Relaxed structures: Pt10AuAlP2

One point defect at a time was put into Pt10AuAlP2: P vacancy; Pt vacancy (12-fold site); Au-on-Pt antisite (11-fold site). The perfect cell has 28 atoms. Its lattice was held, and the atoms relaxed.

A neutral P vacancy in Pt10AuAlP2 (Pmmm), 28-atom cell, relaxed in PBE (VASP):
{"group": "Fmm2", "cell": {"a": 7.82, "b": 14.177, "c": 15.801}, "sites": [["Al", "8b", 0.25, 0.25, 0.0006], ["Au", "8b", 0.25, 0.25, 0.2471], ["P", "4a", 0, 0, 0.3682], ["P", "4a", 0, 0, 0.627], ["P", "4a", 0, 0, 0.8783], ["Pt", "8c", 0, 0.0976, 0.0028], ["Pt", "8c", 0, 0.0995, 0.5], ["Pt", "8c", 0, 0.1012, 0.2467], ["Pt", "8c", 0, 0.1018, 0.7518], ["Pt", "8c", 0, 0.2479, 0.1127], ["Pt", "8c", 0, 0.2491, 0.8859], ["Pt", "16e", 0.2465, 0.0992, 0.1248], ["Pt", "16e", 0.2491, 0.1036, 0.3765]]}

A neutral Pt vacancy (12-fold site) in Pt10AuAlP2 (Pmmm), 28-atom cell, relaxed in PBE (VASP):
{"group": "Fmm2", "cell": {"a": 7.82, "b": 14.177, "c": 15.801}, "sites": [["Al", "8d", 0.246, 0, 0.2511], ["Au", "8d", 0.2289, 0, 0.494], ["P", "8c", 0, 0.2428, 0.3746], ["P", "8c", 0, 0.2464, 0.1253], ["Pt", "4a", 0, 0, 0.1247], ["Pt", "4a", 0, 0, 0.6385], ["Pt", "4a", 0, 0, 0.8635], ["Pt", "8c", 0, 0.1328, 0.2537], ["Pt", "8c", 0, 0.1447, 0.9973], ["Pt", "8c", 0, 0.1529, 0.5039], ["Pt", "8c", 0, 0.1551, 0.7502], ["Pt", "16e", 0.2462, 0.1458, 0.1279], ["Pt", "16e", 0.248, 0.146, 0.8742]]}

A neutral Au-on-Pt antisite (11-fold site) in Pt10AuAlP2 (Pmmm), 28-atom cell, relaxed in PBE (VASP):
{"group": "Fmm2", "cell": {"a": 7.82, "b": 15.801, "c": 14.177}, "sites": [["Al", "8d", 0.2457, 0, 0.2567], ["Au", "4a", 0, 0, 0.604], ["Au", "8b", 0.25, 0.25, 0.2492], ["P", "8c", 0, 0.1256, 0.0003], ["P", "8c", 0, 0.1324, 0.4963], ["Pt", "4a", 0, 0, 0.1009], ["Pt", "4a", 0, 0, 0.4014], ["Pt", "4a", 0, 0, 0.8994], ["Pt", "8c", 0, 0.1147, 0.2493], ["Pt", "8c", 0, 0.1152, 0.7502], ["Pt", "8c", 0, 0.2479, 0.8953], ["Pt", "8c", 0, 0.2495, 0.1026], ["Pt", "16e", 0.2486, 0.1238, 0.6018], ["Pt", "16e", 0.2493, 0.1232, 0.3968]]}
